Relaxed structures: In2Ga2STe3

In In2Ga2STe3, every In atom was replaced by Na, Ag or Tl. Each began in the structure of In2Ga2STe3, and the atoms and the lattice relaxed within its symmetry.

In2Ga2STe3 (P3m1), relaxed in rVV10 (our DFT code):
{"group": "P3m1", "cell": {"a": 4.173, "c": 16.929}, "sites": [["Ga", "1b", "1/3", "2/3", 0.1837], ["Ga", "1b", "1/3", "2/3", 0.3301], ["In", "1c", "2/3", "1/3", 0.6526], ["In", "1c", "2/3", "1/3", 0.8202], ["S", "1b", "1/3", "2/3", 0.5904], ["Te", "1b", "1/3", "2/3", 0.91], ["Te", "1c", "2/3", "1/3", 0.108], ["Te", "1c", "2/3", "1/3", 0.405]]}

In2Ga2STe3 (P3m1), relaxed in BEEF-vdW (VASP):
{"group": "P3m1", "cell": {"a": 4.182, "c": 17.992}, "sites": [["Ga", "1b", "1/3", "2/3", 0.1862], ["Ga", "1b", "1/3", "2/3", 0.3248], ["In", "1c", "2/3", "1/3", 0.6588], ["In", "1c", "2/3", "1/3", 0.8176], ["S", "1b", "1/3", "2/3", 0.6006], ["Te", "1b", "1/3", "2/3", 0.9017], ["Te", "1c", "2/3", "1/3", 0.1153], ["Te", "1c", "2/3", "1/3", 0.3952]]}

In2Ga2STe3 (P3m1), relaxed in HSE06+D3(BJ) (our DFT code):
{"group": "P3m1", "cell": {"a": 4.036, "c": 16.502}, "sites": [["Ga", "1b", "1/3", "2/3", 0.1826], ["Ga", "1b", "1/3", "2/3", 0.3294], ["In", "1c", "2/3", "1/3", 0.6536], ["In", "1c", "2/3", "1/3", 0.8208], ["S", "1b", "1/3", "2/3", 0.5905], ["Te", "1b", "1/3", "2/3", 0.9118], ["Te", "1c", "2/3", "1/3", 0.1064], ["Te", "1c", "2/3", "1/3", 0.405]]}

In2Ga2STe3 (P3m1), relaxed in LDA (CP2K):
{"group": "P3m1", "cell": {"a": 4.044, "c": 16.627}, "sites": [["Ga", "1b", "1/3", "2/3", 0.1853], ["Ga", "1b", "1/3", "2/3", 0.3301], ["In", "1c", "2/3", "1/3", 0.6531], ["In", "1c", "2/3", "1/3", 0.8185], ["S", "1b", "1/3", "2/3", 0.5896], ["Te", "1b", "1/3", "2/3", 0.9088], ["Te", "1c", "2/3", "1/3", 0.1094], ["Te", "1c", "2/3", "1/3", 0.4053]]}

Na2Ga2STe3 (P3m1), unstable to distortion according to a learned potential, relaxed in r2SCAN+D3(BJ) (our DFT code):
{"group": "P3m1", "cell": {"a": 4.139, "c": 16.64}, "sites": [["Ga", "1b", "1/3", "2/3", 0.1963], ["Ga", "1b", "1/3", "2/3", 0.3443], ["Na", "1c", "2/3", "1/3", 0.616], ["Na", "1c", "2/3", "1/3", 0.8068], ["S", "1b", "1/3", "2/3", 0.578], ["Te", "1b", "1/3", "2/3", 0.9192], ["Te", "1c", "2/3", "1/3", 0.1237], ["Te", "1c", "2/3", "1/3", 0.4156]]}

Na2Ga2STe3 (P3m1), unstable to distortion according to a learned potential, relaxed in HSE06+D3(BJ) (our DFT code):
{"group": "P3m1", "cell": {"a": 4.049, "c": 16.119}, "sites": [["Ga", "1b", "1/3", "2/3", 0.1946], ["Ga", "1b", "1/3", "2/3", 0.3469], ["Na", "1c", "2/3", "1/3", 0.6218], ["Na", "1c", "2/3", "1/3", 0.8022], ["S", "1b", "1/3", "2/3", 0.5745], ["Te", "1b", "1/3", "2/3", 0.9195], ["Te", "1c", "2/3", "1/3", 0.1178], ["Te", "1c", "2/3", "1/3", 0.4228]]}

Ag2Ga2STe3 (P3m1), unstable to distortion according to a learned potential, relaxed in BEEF-vdW (VASP):
{"group": "P3m1", "cell": {"a": 4.118, "c": 16.13}, "sites": [["Ag", "1c", "2/3", "1/3", 0.6125], ["Ag", "1c", "2/3", "1/3", 0.7949], ["Ga", "1b", "1/3", "2/3", 0.1842], ["Ga", "1b", "1/3", "2/3", 0.339], ["S", "1b", "1/3", "2/3", 0.6536], ["Te", "1b", "1/3", "2/3", 0.8915], ["Te", "1c", "2/3", "1/3", 0.1043], ["Te", "1c", "2/3", "1/3", 0.42]]}

Ag2Ga2STe3 (P3m1), unstable to distortion according to a learned potential, relaxed in r2SCAN+D3(BJ) (our DFT code):
{"group": "P3m1", "cell": {"a": 4.0, "c": 15.596}, "sites": [["Ag", "1c", "2/3", "1/3", 0.6085], ["Ag", "1c", "2/3", "1/3", 0.7917], ["Ga", "1b", "1/3", "2/3", 0.1841], ["Ga", "1b", "1/3", "2/3", 0.3397], ["S", "1b", "1/3", "2/3", 0.6581], ["Te", "1b", "1/3", "2/3", 0.8927], ["Te", "1c", "2/3", "1/3", 0.1024], ["Te", "1c", "2/3", "1/3", 0.4227]]}

Ag2Ga2STe3 (P3m1), unstable to distortion according to a learned potential, relaxed in HSE06+D3(BJ) (our DFT code):
{"group": "P3m1", "cell": {"a": 3.922, "c": 15.159}, "sites": [["Ag", "1c", "2/3", "1/3", 0.6024], ["Ag", "1c", "2/3", "1/3", 0.7883], ["Ga", "1b", "1/3", "2/3", 0.1777], ["Ga", "1b", "1/3", "2/3", 0.3372], ["S", "1b", "1/3", "2/3", 0.6823], ["Te", "1b", "1/3", "2/3", 0.8966], ["Te", "1c", "2/3", "1/3", 0.0915], ["Te", "1c", "2/3", "1/3", 0.424]]}

Tl2Ga2STe3 (P3m1), relaxed in BEEF-vdW (VASP):
{"group": "P3m1", "cell": {"a": 4.261, "c": 17.778}, "sites": [["Ga", "1b", "1/3", "2/3", 0.1837], ["Ga", "1b", "1/3", "2/3", 0.3245], ["S", "1b", "1/3", "2/3", 0.5932], ["Te", "1b", "1/3", "2/3", 0.9122], ["Te", "1c", "2/3", "1/3", 0.1138], ["Te", "1c", "2/3", "1/3", 0.3935], ["Tl", "1c", "2/3", "1/3", 0.6562], ["Tl", "1c", "2/3", "1/3", 0.8231]]}

Tl2Ga2STe3 (P3m1), relaxed in r2SCAN+D3(BJ) (our DFT code):
{"group": "P3m1", "cell": {"a": 4.137, "c": 16.968}, "sites": [["Ga", "1b", "1/3", "2/3", 0.1848], ["Ga", "1b", "1/3", "2/3", 0.3281], ["S", "1b", "1/3", "2/3", 0.5874], ["Te", "1b", "1/3", "2/3", 0.9131], ["Te", "1c", "2/3", "1/3", 0.1124], ["Te", "1c", "2/3", "1/3", 0.3996], ["Tl", "1c", "2/3", "1/3", 0.6536], ["Tl", "1c", "2/3", "1/3", 0.821]]}

Tl2Ga2STe3 (P3m1), relaxed in HSE06+D3(BJ) (our DFT code):
{"group": "P3m1", "cell": {"a": 4.08, "c": 16.471}, "sites": [["Ga", "1b", "1/3", "2/3", 0.1819], ["Ga", "1b", "1/3", "2/3", 0.3291], ["S", "1b", "1/3", "2/3", 0.5855], ["Te", "1b", "1/3", "2/3", 0.9174], ["Te", "1c", "2/3", "1/3", 0.1066], ["Te", "1c", "2/3", "1/3", 0.4033], ["Tl", "1c", "2/3", "1/3", 0.6532], ["Tl", "1c", "2/3", "1/3", 0.823]]}

Tl2Ga2STe3 (P3m1), relaxed in LDA (CP2K):
{"group": "P3m1", "cell": {"a": 4.102, "c": 16.484}, "sites": [["Ga", "1b", "1/3", "2/3", 0.1837], ["Ga", "1b", "1/3", "2/3", 0.3303], ["S", "1b", "1/3", "2/3", 0.5821], ["Te", "1b", "1/3", "2/3", 0.9175], ["Te", "1c", "2/3", "1/3", 0.1087], ["Te", "1c", "2/3", "1/3", 0.4043], ["Tl", "1c", "2/3", "1/3", 0.651], ["Tl", "1c", "2/3", "1/3", 0.8223]]}

Ag2Ga2STe3 (P3m1), held on the lattice of In2Ga2STe3, relaxed in rVV10 (our DFT code):
{"group": "P3m1", "cell": {"a": 4.177, "c": 16.908}, "sites": [["Ag", "1c", "2/3", "1/3", 0.6136], ["Ag", "1c", "2/3", "1/3", 0.7865], ["Ga", "1b", "1/3", "2/3", 0.1968], ["Ga", "1b", "1/3", "2/3", 0.3452], ["S", "1b", "1/3", "2/3", 0.6418], ["Te", "1b", "1/3", "2/3", 0.8734], ["Te", "1c", "2/3", "1/3", 0.1207], ["Te", "1c", "2/3", "1/3", 0.422]]}

Ag2Ga2STe3 (P3m1), held on the lattice of In2Ga2STe3, relaxed in BEEF-vdW (VASP):
{"group": "P3m1", "cell": {"a": 4.184, "c": 17.983}, "sites": [["Ag", "1c", "2/3", "1/3", 0.6172], ["Ag", "1c", "2/3", "1/3", 0.7819], ["Ga", "1b", "1/3", "2/3", 0.2056], ["Ga", "1b", "1/3", "2/3", 0.3449], ["S", "1b", "1/3", "2/3", 0.637], ["Te", "1b", "1/3", "2/3", 0.8629], ["Te", "1c", "2/3", "1/3", 0.1346], ["Te", "1c", "2/3", "1/3", 0.4159]]}

Ag2Ga2STe3 (P3m1), held on the lattice of In2Ga2STe3, relaxed in r2SCAN+D3(BJ) (our DFT code):
{"group": "P3m1", "cell": {"a": 4.085, "c": 17.011}, "sites": [["Ag", "1c", "2/3", "1/3", 0.608], ["Ag", "1c", "2/3", "1/3", 0.7751], ["Ga", "1b", "1/3", "2/3", 0.2066], ["Ga", "1b", "1/3", "2/3", 0.3502], ["S", "1b", "1/3", "2/3", 0.6403], ["Te", "1b", "1/3", "2/3", 0.8623], ["Te", "1c", "2/3", "1/3", 0.133], ["Te", "1c", "2/3", "1/3", 0.4245]]}

Ag2Ga2STe3 (P3m1), held on the lattice of In2Ga2STe3, relaxed in HSE06+D3(BJ) (our DFT code):
{"group": "P3m1", "cell": {"a": 4.037, "c": 16.494}, "sites": [["Ag", "1c", "2/3", "1/3", 0.6076], ["Ag", "1c", "2/3", "1/3", 0.7829], ["Ga", "1b", "1/3", "2/3", 0.1961], ["Ga", "1b", "1/3", "2/3", 0.3446], ["S", "1b", "1/3", "2/3", 0.6478], ["Te", "1b", "1/3", "2/3", 0.8794], ["Te", "1c", "2/3", "1/3", 0.1193], ["Te", "1c", "2/3", "1/3", 0.4223]]}
